Relaxed structures: CdHgSeTe

The amount of Ag in CdHgSeTe was varied, by putting it in place of one Cd atom (site 3 of 3) in cells of 36 and 24 atoms. In each cell the atoms and the lattice relaxed.

CdHgSeTe (Cm), relaxed in r2SCAN (our DFT code):
{"group": "Cm", "cell": {"a": 19.498, "b": 4.518, "c": 9.026, "beta": 103.35}, "sites": [["Cd", "2a", 0.1676, 0.5, 0.3321], ["Cd", "2a", 0.3395, 0, 0.6722], ["Cd", "2a", 0.3433, 0, 0.1698], ["Hg", "2a", 0.159, 0.5, 0.8308], ["Hg", "2a", 0.4957, 0.5, 0.5067], ["Hg", "2a", 0.4969, 0.5, 0.9896], ["Se", "2a", 0.0792, 0, 0.7892], ["Se", "2a", 0.4164, 0, 0.462], ["Se", "2a", 0.4185, 0, 0.9557], ["Te", "2a", 0.0794, 0, 0.2901], ["Te", "2a", 0.251, 0.5, 0.6296], ["Te", "2a", 0.2536, 0.5, 0.1223]]}

CdHgSeTe (started in Cm), relaxed in PBEsol (our DFT code):
12
Lattice="-0.0001 4.4682 0 2.0519 -0.0001 -8.7034 -9.6814 -2.2338 0.0153" pbc="T T T"
Hg -7.59 2.235 -8.601
Se -6.14 0 -8.307
Hg -1.367 2.234 -7.224
Se 0.087 0 -6.868
Cd -5.194 0 -5.837
Te -3.567 2.234 -5.475
Hg -8.558 2.235 -4.393
Se -7.117 0 -4.006
Cd -2.573 2.234 -2.887
Te -0.95 0 -2.525
Cd -6.294 0 -1.467
Te -4.657 2.234 -1.052

CdHgSeTe (Cm), relaxed in SOGGA (VASP):
{"group": "Cm", "cell": {"a": 19.301, "b": 4.454, "c": 8.919, "beta": 103.36}, "sites": [["Cd", "2a", 0.1569, 0.5, 0.8299], ["Cd", "2a", 0.1607, 0.5, 0.3281], ["Cd", "2a", 0.3319, 0, 0.6681], ["Hg", "2a", 0.0031, 0, 0.01], ["Hg", "2a", 0.0043, 0, 0.4935], ["Hg", "2a", 0.3414, 0, 0.1694], ["Se", "2a", 0.0815, 0.5, 0.044], ["Se", "2a", 0.0834, 0.5, 0.5379], ["Se", "2a", 0.4207, 0.5, 0.2106], ["Te", "2a", 0.2466, 0, 0.8786], ["Te", "2a", 0.2493, 0, 0.3701], ["Te", "2a", 0.4203, 0.5, 0.7097]]}

CdHgSeTe (Cm), relaxed in r2SCAN+D4 (our DFT code):
{"group": "Cm", "cell": {"a": 19.414, "b": 4.499, "c": 8.991, "beta": 103.37}, "sites": [["Cd", "2a", 0.1677, 0.5, 0.332], ["Cd", "2a", 0.3394, 0, 0.6722], ["Cd", "2a", 0.3434, 0, 0.1697], ["Hg", "2a", 0.1588, 0.5, 0.831], ["Hg", "2a", 0.4956, 0.5, 0.5066], ["Hg", "2a", 0.497, 0.5, 0.9896], ["Se", "2a", 0.0792, 0, 0.7892], ["Se", "2a", 0.4164, 0, 0.462], ["Se", "2a", 0.4185, 0, 0.9556], ["Te", "2a", 0.0794, 0, 0.2902], ["Te", "2a", 0.2509, 0.5, 0.6297], ["Te", "2a", 0.2536, 0.5, 0.1222]]}

CdHgSeTe (Cm), relaxed in HSE06 (our DFT code):
{"group": "Cm", "cell": {"a": 19.563, "b": 4.505, "c": 9.022, "beta": 103.37}, "sites": [["Cd", "2a", 0.157, 0.5, 0.8306], ["Cd", "2a", 0.1607, 0.5, 0.3282], ["Cd", "2a", 0.3326, 0, 0.668], ["Hg", "2a", 0.003, 0, 0.01], ["Hg", "2a", 0.004, 0, 0.493], ["Hg", "2a", 0.3408, 0, 0.1693], ["Se", "2a", 0.0813, 0.5, 0.0443], ["Se", "2a", 0.0831, 0.5, 0.5378], ["Se", "2a", 0.4207, 0.5, 0.2103], ["Te", "2a", 0.2468, 0, 0.878], ["Te", "2a", 0.2493, 0, 0.3704], ["Te", "2a", 0.4208, 0.5, 0.71]]}

Ag substituting for Cd (site 3 of 3) in CdHgSeTe (Cm), 11.1% Ag, relaxed in r2SCAN (our DFT code):
36
Lattice="2.065 -4.4844 -8.7595 -9.7756 -6.723 0.0059 -7.7123 2.2409 -8.7514" pbc="T T T"
Hg -5.62 -2.254 -17.467
Hg -9.068 -4.482 -16.019
Cd -12.947 -6.744 -14.663
Te -11.306 -4.486 -14.27
Te -11.308 -8.963 -14.206
Hg -6.565 -2.238 -13.197
Se -14.875 -6.726 -12.797
Se -5.107 -4.481 -12.792
Ag -10.322 -8.967 -11.663
Cd -10.293 -4.505 -11.661
Te -8.703 -6.784 -11.305
Te -8.656 -2.243 -11.292
Cd -14.06 -6.748 -10.225
Cd -4.281 -4.46 -10.223
Te -2.596 -2.242 -9.871
Te -2.629 -6.725 -9.818
Te -12.407 -4.484 -9.824
Hg -7.693 -6.706 -8.71
Hg -7.68 -2.246 -8.646
Se -6.216 -8.961 -8.381
Se -6.202 -4.482 -8.357
Se -6.208 -0.004 -8.366
Hg -1.418 -2.218 -7.326
Hg -11.222 -4.515 -7.232
Se -9.68 -6.725 -6.901
Se 0.091 -4.467 -6.917
Se -9.697 -2.26 -6.893
Cd -5.255 -4.482 -5.864
Cd -5.237 0.021 -5.885
Te -3.598 -2.239 -5.505
Hg -8.68 -6.753 -4.392
Hg -8.676 -2.218 -4.392
Se -7.201 -4.484 -4.045
Cd -2.581 -2.221 -2.898
Te -10.767 -6.665 -2.544
Cd -6.37 -4.483 -1.494

Ag substituting for Cd (site 3 of 3) in CdHgSeTe (Cm), 11.1% Ag, relaxed in PBEsol (our DFT code):
36
Lattice="2.0412 -4.4643 -8.6842 -9.6734 -6.6546 -0.0163 -7.6517 2.2185 -8.6766" pbc="T T T"
Hg -5.586 -2.252 -17.317
Hg -8.996 -4.457 -15.889
Cd -12.831 -6.7 -14.55
Te -11.212 -4.459 -14.157
Te -11.203 -8.903 -14.097
Hg -6.516 -2.23 -13.083
Se -14.743 -6.671 -12.703
Se -5.078 -4.46 -12.687
Ag -10.223 -8.901 -11.595
Cd -10.206 -4.476 -11.571
Te -8.639 -6.743 -11.215
Te -8.593 -2.232 -11.2
Cd -13.922 -6.69 -10.161
Cd -4.231 -4.429 -10.155
Te -2.559 -2.225 -9.79
Te -2.604 -6.676 -9.738
Te -12.296 -4.444 -9.746
Hg -7.616 -6.658 -8.643
Hg -7.612 -2.235 -8.578
Se -6.153 -8.892 -8.326
Se -6.14 -4.448 -8.305
Se -6.164 -0.007 -8.304
Hg -1.399 -2.216 -7.253
Hg -11.1 -4.469 -7.192
Se -9.589 -6.665 -6.855
Se 0.086 -4.441 -6.857
Se -9.614 -2.236 -6.839
Cd -5.207 -4.453 -5.83
Cd -5.202 0.015 -5.843
Te -3.573 -2.222 -5.468
Hg -8.588 -6.694 -4.374
Hg -8.591 -2.206 -4.367
Se -7.133 -4.444 -4.019
Cd -2.56 -2.208 -2.885
Te -10.671 -6.591 -2.548
Cd -6.296 -4.436 -1.495

Ag substituting for Cd (site 3 of 3) in CdHgSeTe (Cm), 11.1% Ag, relaxed in SOGGA (VASP):
36
Lattice="2.0345 -4.4495 -8.6582 -9.6394 -6.6288 -0.0176 -7.6269 2.2112 -8.6506" pbc="T T T"
Hg -5.572 -2.244 -17.269
Hg -8.964 -4.44 -15.841
Cd -12.786 -6.676 -14.509
Te -11.16 -8.87 -14.051
Te -11.172 -4.442 -14.117
Hg -6.494 -2.221 -13.043
Se -14.691 -6.644 -12.665
Se -5.062 -4.445 -12.649
Ag -10.188 -8.867 -11.561
Cd -10.173 -4.461 -11.537
Te -8.611 -6.723 -11.183
Te -8.564 -2.224 -11.168
Cd -13.874 -6.665 -10.13
Cd -4.214 -4.413 -10.127
Te -2.544 -2.217 -9.761
Te -2.593 -6.653 -9.706
Te -12.253 -4.426 -9.713
Hg -7.592 -6.633 -8.62
Hg -7.59 -2.226 -8.556
Se -6.135 -8.859 -8.303
Se -6.121 -4.431 -8.283
Se -6.147 -0.006 -8.28
Hg -11.061 -4.453 -7.169
Hg -1.392 -2.209 -7.233
Se -9.556 -6.64 -6.834
Se 0.086 -4.424 -6.836
Se -9.583 -2.229 -6.818
Cd -5.188 -4.437 -5.814
Cd -5.184 0.016 -5.826
Te -3.558 -2.213 -5.455
Hg -8.559 -6.669 -4.359
Hg -8.564 -2.198 -4.354
Se -7.11 -4.427 -4.009
Cd -2.553 -2.199 -2.878
Te -10.638 -6.56 -2.543
Cd -6.274 -4.42 -1.491

Ag substituting for Cd (site 3 of 3) in CdHgSeTe (Cm), 11.1% Ag, relaxed in r2SCAN+D4 (our DFT code):
36
Lattice="2.0571 -4.4679 -8.7236 -9.7338 -6.6915 0.0034 -7.6811 2.2299 -8.7137" pbc="T T T"
Hg -5.598 -2.247 -17.395
Hg -9.027 -4.465 -15.953
Cd -12.891 -6.716 -14.605
Te -11.26 -8.927 -14.15
Te -11.256 -4.468 -14.212
Hg -6.535 -2.23 -13.141
Se -14.809 -6.697 -12.744
Se -5.085 -4.465 -12.739
Ag -10.284 -8.93 -11.616
Cd -10.251 -4.488 -11.612
Te -8.668 -6.758 -11.26
Te -8.619 -2.236 -11.246
Cd -14.004 -6.716 -10.183
Cd -4.265 -4.443 -10.183
Te -2.617 -6.698 -9.777
Te -12.356 -4.463 -9.782
Te -2.588 -2.232 -9.828
Hg -7.66 -6.677 -8.676
Hg -7.649 -2.239 -8.61
Se -6.191 -8.922 -8.348
Se -6.175 -4.464 -8.323
Se -6.186 -0.005 -8.331
Hg -1.408 -2.21 -7.296
Hg -11.171 -4.497 -7.203
Se -9.637 -6.696 -6.872
Se 0.092 -4.447 -6.888
Se -9.658 -2.252 -6.864
Cd -5.215 0.018 -5.862
Cd -5.231 -4.464 -5.841
Te -3.581 -2.23 -5.484
Hg -8.64 -6.725 -4.373
Hg -8.638 -2.209 -4.373
Se -7.17 -4.465 -4.03
Cd -2.571 -2.212 -2.886
Te -10.723 -6.631 -2.538
Cd -6.345 -4.462 -1.489

Ag substituting for Cd (site 3 of 3) in CdHgSeTe (Cm), 11.1% Ag, relaxed in HSE06 (our DFT code):
36
Lattice="2.0642 -4.4758 -8.7387 -9.8097 -6.7257 0.0049 -7.7414 2.2438 -8.7418" pbc="T T T"
Hg -5.649 -2.241 -17.434
Hg -9.127 -4.472 -15.996
Cd -13 -6.739 -14.627
Te -11.352 -8.957 -14.183
Te -11.352 -4.48 -14.241
Hg -6.602 -2.231 -13.182
Se -14.949 -6.722 -12.777
Se -5.145 -4.471 -12.772
Ag -10.357 -8.957 -11.634
Cd -10.327 -4.504 -11.635
Te -8.724 -6.772 -11.28
Te -8.69 -2.237 -11.277
Cd -14.114 -6.745 -10.208
Cd -4.304 -4.454 -10.202
Te -2.617 -2.237 -9.85
Te -2.642 -6.717 -9.801
Te -12.451 -4.484 -9.802
Hg -7.723 -6.707 -8.681
Hg -7.714 -2.242 -8.636
Se -6.248 -8.959 -8.358
Se -6.242 -0.001 -8.354
Se -6.239 -4.478 -8.341
Hg -1.425 -2.221 -7.312
Hg -11.256 -4.498 -7.222
Se -9.731 -6.723 -6.896
Se 0.078 -4.466 -6.908
Se -9.737 -2.251 -6.888
Cd -5.274 -4.478 -5.853
Cd -5.257 0.025 -5.875
Te -3.611 -2.234 -5.503
Hg -8.708 -6.746 -4.4
Hg -8.701 -2.22 -4.394
Se -7.233 -4.484 -4.038
Cd -2.584 -2.215 -2.898
Te -10.792 -6.671 -2.545
Cd -6.385 -4.486 -1.485

Ag substituting for Cd (site 3 of 3) in CdHgSeTe (Cm), 16.7% Ag, relaxed in r2SCAN (our DFT code):
24
Lattice="-0.0003 8.9412 -0.0022 -2.0485 -0.0021 8.6769 9.8499 -2.2357 0.0287" pbc="T T T"
Hg 0.031 -0.01 0.046
Hg 0.033 4.478 0.048
Se 1.505 2.235 0.387
Se 1.516 6.705 0.389
Hg 6.332 -0.003 1.475
Hg 6.408 4.472 1.493
Se 7.862 2.219 1.853
Se 7.865 6.721 1.854
Cd 2.497 2.22 2.851
Cd 2.512 6.72 2.853
Te 4.157 4.466 3.221
Te 4.163 0.004 3.282
Hg -0.938 -0.012 4.323
Hg -0.946 4.479 4.318
Se 0.544 2.236 4.671
Se 0.557 6.702 4.672
Ag 5.162 -0.001 5.82
Cd 5.202 4.469 5.815
Te 6.786 2.18 6.169
Te 6.786 6.758 6.165
Cd 1.39 2.223 7.22
Cd 1.402 6.715 7.222
Te 3.089 0.002 7.588
Te 3.07 4.466 7.633

Ag substituting for Cd (site 3 of 3) in CdHgSeTe (Cm), 16.7% Ag, relaxed in PBEsol (our DFT code):
24
Lattice="-0.0001 8.8407 -0.0034 -2.0262 -0.0033 8.5865 9.7849 -2.2104 0.0388" pbc="T T T"
Hg 0.029 -0.008 0.05
Hg 0.034 4.427 0.052
Se 1.497 2.208 0.381
Se 1.506 6.631 0.381
Hg 6.298 -0.001 1.468
Hg 6.368 4.421 1.483
Se 7.81 2.194 1.843
Se 7.81 6.646 1.844
Cd 2.482 2.191 2.826
Cd 2.495 6.647 2.825
Te 4.131 4.416 3.188
Te 4.145 0.002 3.262
Hg -0.927 -0.01 4.274
Hg -0.931 4.427 4.27
Se 0.543 2.209 4.627
Se 0.553 6.627 4.626
Ag 5.141 -0.001 5.763
Cd 5.162 4.418 5.758
Te 6.738 2.149 6.112
Te 6.736 6.687 6.107
Cd 1.396 2.192 7.147
Cd 1.407 6.643 7.147
Te 3.093 0 7.509
Te 3.057 4.415 7.562

Ag substituting for Cd (site 3 of 3) in CdHgSeTe (Cm), 16.7% Ag, relaxed in SOGGA (VASP):
24
Lattice="-0.0001 8.8081 -0.0035 -2.0206 -0.0034 8.5617 9.7593 -2.2022 0.0389" pbc="T T T"
Hg 0.025 -0.008 0.048
Hg 0.032 4.41 0.05
Se 1.491 2.2 0.381
Se 1.499 6.607 0.38
Hg 6.279 -0.001 1.462
Hg 6.355 4.405 1.479
Se 7.789 2.184 1.838
Se 7.789 6.623 1.839
Cd 2.48 2.182 2.819
Cd 2.491 6.623 2.817
Te 4.125 4.4 3.177
Te 4.141 0.002 3.257
Hg -0.926 -0.01 4.262
Hg -0.931 4.41 4.257
Se 0.541 2.201 4.613
Se 0.551 6.602 4.611
Ag 5.125 -0.001 5.747
Cd 5.149 4.402 5.743
Te 6.719 2.137 6.094
Te 6.717 6.667 6.088
Cd 1.393 2.184 7.127
Cd 1.402 6.619 7.127
Te 3.089 0 7.486
Te 3.05 4.399 7.544

Ag substituting for Cd (site 3 of 3) in CdHgSeTe (Cm), 16.7% Ag, relaxed in r2SCAN+D4 (our DFT code):
24
Lattice="-0.0004 8.8926 -0.0023 -2.0411 -0.0021 8.6426 9.8177 -2.2237 0.0294" pbc="T T T"
Hg 0.028 4.454 0.048
Hg 0.03 8.882 0.043
Se 1.499 2.223 0.386
Se 1.509 6.668 0.388
Hg 6.309 -0.003 1.467
Hg 6.394 4.449 1.488
Se 7.837 2.204 1.848
Se 7.841 6.688 1.849
Cd 2.489 2.207 2.839
Cd 2.505 6.685 2.84
Te 4.146 4.442 3.205
Te 4.153 0.004 3.27
Hg -0.932 -0.012 4.306
Hg -0.94 4.454 4.301
Se 0.545 2.224 4.653
Se 0.558 6.665 4.653
Ag 5.146 -0.002 5.8
Cd 5.177 4.445 5.792
Te 6.764 2.169 6.143
Te 6.765 6.721 6.14
Cd 1.383 2.211 7.193
Cd 1.395 6.679 7.195
Te 3.079 0.002 7.559
Te 3.06 4.442 7.607

Ag substituting for Cd (site 3 of 3) in CdHgSeTe (Cm), 16.7% Ag, relaxed in HSE06 (our DFT code):
24
Lattice="-0.0012 8.8981 -0.0005 -2.0553 -0.0002 8.6801 9.9015 -2.226 0.0328" pbc="T T T"
Hg 0.031 -0.005 0.053
Hg 0.035 4.457 0.055
Se 1.511 2.225 0.392
Se 1.519 6.674 0.394
Hg 6.365 0 1.48
Hg 6.427 4.448 1.495
Se 7.901 2.211 1.851
Se 7.9 6.686 1.851
Cd 2.51 2.207 2.86
Cd 2.522 6.688 2.86
Te 4.185 4.445 3.227
Te 4.194 0.002 3.284
Hg -0.946 -0.007 4.307
Hg -0.949 4.457 4.307
Se 0.542 2.225 4.674
Se 0.552 6.673 4.673
Ag 5.205 -0.002 5.83
Cd 5.221 4.445 5.821
Te 6.844 2.177 6.178
Te 6.843 6.716 6.175
Cd 1.399 2.211 7.228
Cd 1.407 6.686 7.229
Te 3.112 0.002 7.598
Te 3.091 4.447 7.64
